Relaxed structures: CaAg2Zn2

In CaAg2Zn2, one Ag atom in 10 was replaced by In or Au. All runs used one cell of 25 atoms, in which the atoms and the lattice relaxed.

CaAg2Zn2 (I4/mmm), relaxed in r2SCAN:
{"group": "I4/mmm", "cell": {"a": 4.211, "c": 11.263}, "sites": [["Ag", "4d", 0, 0.5, 0.25], ["Ca", "2a", 0, 0, 0], ["Zn", "4e", 0, 0, 0.3912]]}

CaAg2Zn2 (I4/mmm), relaxed in PBEsol:
{"group": "I4/mmm", "cell": {"a": 4.155, "c": 11.234}, "sites": [["Ag", "4d", 0, 0.5, 0.25], ["Ca", "2a", 0, 0, 0], ["Zn", "4e", 0, 0, 0.3918]]}

CaAg2Zn2 (I4/mmm), relaxed in r2SCAN+D4+SOC:
{"group": "I4/mmm", "cell": {"a": 4.185, "c": 11.244}, "sites": [["Ag", "4d", 0, 0.5, 0.25], ["Ca", "2a", 0, 0, 0], ["Zn", "4e", 0, 0, 0.3915]]}

In substituting for Ag in CaAg2Zn2 (I4/mmm), 1 in 10, relaxed in r2SCAN:
{"group": "I-4", "cell": {"a": 9.491, "c": 11.224}, "sites": [["Ag", "2c", 0, 0.5, 0.25], ["Ag", "8g", 0.0989, 0.8002, 0.2496], ["Ag", "8g", 0.0997, 0.8009, 0.7514], ["Ca", "2b", 0, 0, 0.5], ["Ca", "8g", 0.0993, 0.3012, 0.0019], ["In", "2d", 0, 0.5, 0.75], ["Zn", "4e", 0, 0, 0.1089], ["Zn", "8g", 0.1015, 0.2989, 0.3886], ["Zn", "8g", 0.1025, 0.2938, 0.606]]}

In substituting for Ag in CaAg2Zn2 (I4/mmm), 1 in 10, relaxed in PBEsol:
{"group": "I-4", "cell": {"a": 9.358, "c": 11.217}, "sites": [["Ag", "2c", 0, 0.5, 0.25], ["Ag", "8g", 0.0995, 0.7998, 0.249], ["Ag", "8g", 0.0999, 0.8014, 0.7512], ["Ca", "2b", 0, 0, 0.5], ["Ca", "8g", 0.0991, 0.3009, 0.0017], ["In", "2d", 0, 0.5, 0.75], ["Zn", "4e", 0, 0, 0.1083], ["Zn", "8g", 0.1006, 0.2988, 0.3896], ["Zn", "8g", 0.1027, 0.2933, 0.6056]]}

In substituting for Ag in CaAg2Zn2 (I4/mmm), 1 in 10, relaxed in r2SCAN+D4+SOC:
{"group": "I-4", "cell": {"a": 9.434, "c": 11.207}, "sites": [["Ag", "2c", 0, 0.5, 0.25], ["Ag", "8g", 0.099, 0.8001, 0.2494], ["Ag", "8g", 0.0998, 0.801, 0.7513], ["Ca", "2b", 0, 0, 0.5], ["Ca", "8g", 0.0992, 0.3012, 0.0016], ["In", "2d", 0, 0.5, 0.75], ["Zn", "4e", 0, 0, 0.1085], ["Zn", "8g", 0.1013, 0.2988, 0.3891], ["Zn", "8g", 0.1025, 0.2939, 0.6058]]}

Au substituting for Ag in CaAg2Zn2 (I4/mmm), 1 in 10, relaxed in r2SCAN:
{"group": "I-4", "cell": {"a": 9.438, "c": 11.194}, "sites": [["Ag", "2c", 0, 0.5, 0.25], ["Ag", "8g", 0.0991, 0.7992, 0.25], ["Ag", "8g", 0.1016, 0.803, 0.7491], ["Au", "2d", 0, 0.5, 0.75], ["Ca", "2b", 0, 0, 0.5], ["Ca", "8g", 0.1004, 0.3006, 0.9975], ["Zn", "4e", 0, 0, 0.1089], ["Zn", "8g", 0.0997, 0.3018, 0.3926], ["Zn", "8g", 0.0999, 0.3013, 0.6117]]}

Au substituting for Ag in CaAg2Zn2 (I4/mmm), 1 in 10, relaxed in PBEsol:
{"group": "I-4", "cell": {"a": 9.305, "c": 11.186}, "sites": [["Ag", "2c", 0, 0.5, 0.25], ["Ag", "8g", 0.0994, 0.7995, 0.2502], ["Ag", "8g", 0.1015, 0.8019, 0.7497], ["Au", "2d", 0, 0.5, 0.75], ["Ca", "2b", 0, 0, 0.5], ["Ca", "8g", 0.1002, 0.3004, 0.9978], ["Zn", "4e", 0, 0, 0.1083], ["Zn", "8g", 0.0996, 0.3009, 0.6099], ["Zn", "8g", 0.0998, 0.3014, 0.3925]]}

Au substituting for Ag in CaAg2Zn2 (I4/mmm), 1 in 10, relaxed in r2SCAN+D4+SOC:
{"group": "I-4", "cell": {"a": 9.381, "c": 11.17}, "sites": [["Ag", "2c", 0, 0.5, 0.25], ["Ag", "8g", 0.0993, 0.7992, 0.25], ["Ag", "8g", 0.1021, 0.8024, 0.7495], ["Au", "2d", 0, 0.5, 0.75], ["Ca", "2b", 0, 0, 0.5], ["Ca", "8g", 0.1003, 0.3006, 0.9972], ["Zn", "4e", 0, 0, 0.1085], ["Zn", "8g", 0.0992, 0.3015, 0.6109], ["Zn", "8g", 0.0996, 0.3016, 0.3928]]}
